Relaxed structures: TiRu4Al3

In TiRu4Al3, one Ru atom in 16 was replaced by Mn, Co or Pt. All runs used one cell of 32 atoms, in which the atoms and the lattice relaxed.

TiRu4Al3 (I4/mmm), relaxed in PBEsol:
{"group": "I4/mmm", "cell": {"a": 4.241, "c": 11.935}, "sites": [["Al", "2b", 0, 0, 0.5], ["Al", "4e", 0, 0, 0.2504], ["Ru", "8g", 0, 0.5, 0.1273], ["Ti", "2a", 0, 0, 0]]}

TiRu4Al3 (I4/mmm), relaxed in HSE06:
{"group": "I4/mmm", "cell": {"a": 4.242, "c": 11.907}, "sites": [["Al", "2b", 0, 0, 0.5], ["Al", "4e", 0, 0, 0.2508], ["Ru", "8g", 0, 0.5, 0.1272], ["Ti", "2a", 0, 0, 0]]}

TiRu4Al3 (I4/mmm), relaxed in HSE12:
{"group": "I4/mmm", "cell": {"a": 4.234, "c": 11.888}, "sites": [["Al", "2b", 0, 0, 0.5], ["Al", "4e", 0, 0, 0.2508], ["Ru", "8g", 0, 0.5, 0.1272], ["Ti", "2a", 0, 0, 0]]}

Mn substituting for Ru in TiRu4Al3 (I4/mmm), 1 in 16, spin-polarized, relaxed in r2SCAN:
32
Lattice="4.2605 4.2625 0 -4.2605 4.2625 0 0 -4.2625 11.9955" pbc="T T T"
Al 2.13 2.149 0
Ti 0.02 4.263 0.015
Ti 4.24 4.263 0.015
Al 2.13 6.376 0
Ru 0 2.131 1.531
Ru -2.13 4.263 1.517
Ru 2.13 4.262 1.538
Ru 0 6.394 1.531
Al 0.024 0 3.001
Al 2.13 2.104 2.982
Al -2.13 2.158 2.982
Al -0.024 4.263 3.001
Ru 2.13 4.263 4.441
Ru 0 2.131 4.463
Ru -2.13 4.263 4.542
Ru 0 6.394 4.463
Ti -2.13 2.068 5.945
Ti 2.13 2.194 5.945
Al -0.033 0 5.964
Al 0.033 4.263 5.964
Ru 0 -2.131 7.531
Ru -2.13 0 7.504
Ru 0 2.131 7.531
Mn 2.13 0 7.559
Al -0.085 0 9.035
Al -2.13 2.056 9.039
Al 2.13 2.207 9.039
Al 0.085 4.262 9.035
Ru 2.13 0 10.363
Ru 0 -2.131 10.466
Ru -2.13 0 10.531
Ru 0 2.131 10.466

Mn substituting for Ru in TiRu4Al3 (I4/mmm), 1 in 16, spin-polarized, relaxed in PBEsol:
32
Lattice="4.2418 4.2417 0 -4.2418 4.2417 0 0 -4.2417 11.937" pbc="T T T"
Ti 0.016 4.242 0.008
Ti 4.226 4.242 0.008
Ru 0 2.121 1.521
Ru -2.121 4.242 1.51
Ru 2.121 4.242 1.528
Ru 0 6.362 1.521
Al 0.019 0 2.988
Al -2.121 2.143 2.976
Al 2.121 2.099 2.976
Al -0.019 4.242 2.988
Ru 0 2.121 4.446
Ru 2.121 4.242 4.435
Ru 0 6.363 4.446
Ru -2.121 4.242 4.516
Ti -2.121 2.077 5.937
Ti 2.121 2.165 5.937
Al -0.016 0 5.955
Al 0.016 4.242 5.955
Ru 0 -2.121 7.491
Ru -2.121 0 7.471
Mn 2.121 0 7.518
Ru 0 2.121 7.491
Al -0.056 0 8.972
Al -2.121 2.072 8.972
Al 2.121 2.17 8.972
Al 0.056 4.242 8.972
Ru 2.121 0 10.323
Ru 0 -2.121 10.416
Ru 0 2.121 10.416
Ru -2.121 0 10.459
Al 2.121 -2.107 11.934
Al 2.121 2.107 11.934

Co substituting for Ru in TiRu4Al3 (I4/mmm), 1 in 16, relaxed in r2SCAN:
32
Lattice="4.2434 4.2431 0 -4.2434 4.2431 0 0 -4.2431 11.9504" pbc="T T T"
Ru 0 2.122 1.523
Ru -2.122 4.243 1.524
Ru 2.122 4.243 1.519
Ru 0 6.365 1.523
Al 0 0 3.002
Al -2.122 2.124 2.988
Al 2.122 2.119 2.988
Al 0 4.243 3.002
Ru 0 2.122 4.466
Ru -2.122 4.243 4.483
Ru 2.122 4.243 4.468
Ru 0 6.365 4.466
Al 0.015 0 5.996
Ti -2.122 2.12 5.98
Ti 2.122 2.123 5.98
Al -0.015 4.243 5.996
Ru 0 -2.122 7.5
Ru -2.122 0 7.514
Co 2.122 0 7.483
Ru 0 2.122 7.5
Al 0.034 0 8.936
Al 2.122 2.087 8.949
Al -2.122 2.156 8.949
Al -0.034 4.243 8.936
Ru 0 -2.122 10.415
Ru -2.122 0 10.406
Ru 2.122 0 10.415
Ru 0 2.122 10.415
Ti -4.237 0 11.948
Ti -0.006 0 11.948
Al -2.122 2.122 11.945
Al 2.122 2.121 11.945

Co substituting for Ru in TiRu4Al3 (I4/mmm), 1 in 16, relaxed in PBEsol:
32
Lattice="4.2285 4.2284 0 -4.2285 4.2284 0 0 -4.2284 11.9182" pbc="T T T"
Ru 0 2.114 1.517
Ru -2.114 4.228 1.519
Ru 2.114 4.228 1.513
Ru 0 6.343 1.517
Al -0.002 0 2.991
Al -2.114 2.115 2.982
Al 2.114 2.113 2.982
Al 0.002 4.228 2.991
Ru 0 2.114 4.455
Ru -2.114 4.228 4.468
Ru 2.114 4.228 4.458
Ru 0 6.343 4.455
Al 0.015 0 5.98
Ti -2.114 2.116 5.966
Ti 2.114 2.112 5.966
Al -0.015 4.228 5.98
Ru 0 -2.114 7.478
Ru -2.114 0 7.493
Co 2.114 0 7.46
Ru 0 2.114 7.478
Al 0.035 0 8.914
Al -2.114 2.15 8.922
Al 2.114 2.079 8.922
Al -0.035 4.228 8.914
Ru 0 -2.114 10.388
Ru -2.114 0 10.378
Ru 2.114 0 10.393
Ru 0 2.114 10.388
Ti -4.222 0 11.915
Ti -0.007 0 11.915
Al -2.114 2.113 11.913
Al 2.114 2.115 11.913

Pt substituting for Ru in TiRu4Al3 (I4/mmm), 1 in 16, relaxed in r2SCAN:
32
Lattice="4.2522 4.2571 0 -4.2522 4.2571 0 0 -4.2571 12.0095" pbc="T T T"
Al 2.126 2.134 0.005
Ti 0.006 4.257 0.012
Ti 4.246 4.257 0.012
Al 2.126 6.38 0.005
Ru 0 2.129 1.532
Ru -2.126 4.257 1.529
Ru 2.126 4.257 1.531
Ru 0 6.386 1.532
Al 0.01 0 3.006
Al -2.126 2.142 2.99
Al 2.126 2.115 2.99
Al -0.01 4.257 3.006
Ru 0 2.129 4.474
Ru -2.126 4.257 4.497
Ru 2.126 4.257 4.452
Ru 0 6.386 4.474
Al -0.02 0 5.985
Ti -2.126 2.072 5.958
Ti 2.126 2.186 5.958
Al 0.02 4.257 5.985
Ru 0 -2.129 7.537
Ru -2.126 0 7.534
Pt 2.126 0 7.532
Ru 0 2.129 7.537
Al -0.028 0 9.024
Al -2.126 2.102 9.035
Al 2.126 2.155 9.035
Al 0.028 4.257 9.024
Ru 0 -2.129 10.481
Ru -2.126 0 10.506
Ru 2.126 0 10.473
Ru 0 2.129 10.481

Pt substituting for Ru in TiRu4Al3 (I4/mmm), 1 in 16, relaxed in PBEsol:
32
Lattice="4.2375 4.2427 0 -4.2375 4.2427 0 0 -4.2427 11.975" pbc="T T T"
Al 2.119 2.127 0.006
Ti 0.007 4.243 0.011
Ti 4.23 4.243 0.011
Al 2.119 6.358 0.006
Ru 0 2.121 1.527
Ru -2.119 4.243 1.522
Ru 2.119 4.243 1.527
Ru 0 6.364 1.527
Al 0.011 0 2.995
Al -2.119 2.135 2.984
Al 2.119 2.108 2.984
Al -0.011 4.243 2.995
Ru 2.119 4.243 4.439
Ru 0 2.121 4.462
Ru -2.119 4.243 4.485
Ru 0 6.364 4.462
Ti -2.119 2.064 5.943
Ti 2.119 2.179 5.943
Al -0.02 0 5.969
Al 0.02 4.243 5.969
Ru 0 -2.121 7.514
Ru -2.119 0 7.512
Pt 2.119 0 7.507
Ru 0 2.121 7.514
Al -0.026 0 8.999
Al -2.119 2.096 9.005
Al 2.119 2.146 9.005
Al 0.026 4.243 8.999
Ru 2.119 0 10.446
Ru 0 -2.121 10.452
Ru -2.119 0 10.478
Ru 0 2.121 10.452

Pt substituting for Ru in TiRu4Al3 (I4/mmm), 1 in 16, relaxed in HSE06:
32
Lattice="4.2389 4.2427 0 -4.2389 4.2427 0 0 -4.2427 11.9506" pbc="T T T"
Ti -0.005 0 0.015
Al 2.119 2.126 0.003
Ti 0.005 4.243 0.015
Al 2.119 6.36 0.003
Ru 0 2.121 1.523
Ru -2.119 4.243 1.522
Ru 2.119 4.243 1.516
Ru 0 6.364 1.523
Al 0.012 0 2.993
Al -2.119 2.137 2.969
Al 2.119 2.105 2.969
Al -0.012 4.243 2.993
Ru 2.119 4.243 4.43
Ru 0 2.121 4.454
Ru -2.119 4.243 4.488
Ru 0 6.364 4.454
Ti -2.119 2.057 5.921
Ti 2.119 2.185 5.921
Al -0.024 0 5.952
Al 0.024 4.243 5.952
Ru 0 -2.121 7.5
Ru -2.119 0 7.491
Pt 2.119 0 7.498
Ru 0 2.121 7.5
Al -0.04 0 8.985
Al -2.119 2.086 8.999
Al 2.119 2.157 8.999
Al 0.04 4.243 8.985
Ru 0 -2.121 10.432
Ru 2.119 0 10.411
Ru 0 2.121 10.432
Ru -2.119 0 10.46

Pt substituting for Ru in TiRu4Al3 (I4/mmm), 1 in 16, relaxed in HSE12:
32
Lattice="4.2339 4.2377 0 -4.2339 4.2377 0 0 -4.2377 11.9219" pbc="T T T"
Ti -0.005 0 0.014
Al 2.117 2.122 0.003
Ti 0.005 4.238 0.014
Al 2.117 6.353 0.003
Ru 0 2.119 1.518
Ru -2.117 4.238 1.52
Ru 2.117 4.238 1.51
Ru 0 6.356 1.518
Al 0.013 0 2.985
Al -2.117 2.135 2.96
Al 2.117 2.103 2.96
Al -0.013 4.238 2.985
Ru 0 2.119 4.444
Ru 2.117 4.238 4.419
Ru 0 6.357 4.444
Ru -2.117 4.238 4.482
Al -0.026 0 5.937
Ti -2.117 2.054 5.906
Ti 2.117 2.184 5.906
Al 0.026 4.238 5.937
Ru 0 -2.119 7.482
Ru -2.117 0 7.473
Pt 2.117 0 7.48
Ru 0 2.119 7.482
Al -0.042 0 8.965
Al -2.117 2.082 8.981
Al 2.117 2.156 8.981
Al 0.042 4.238 8.965
Ru 0 -2.119 10.409
Ru -2.117 0 10.435
Ru 2.117 0 10.383
Ru 0 2.119 10.409
